Relaxed structures: PbZnS2

In PbZnS2, every S atom was replaced by Se or Te. Each began in the structure of PbZnS2, and the atoms and the lattice relaxed within its symmetry.

PbZnSe2 (R-3m), held on the lattice of PbZnS2, relaxed in PBEsol (GPAW):
{"group": "R-3m", "cell": {"a": 3.818, "c": 19.278}, "sites": [["Pb", "3a", 0, 0, 0], ["Se", "6c", 0, 0, 0.2353], ["Zn", "3b", 0, 0, 0.5]]}
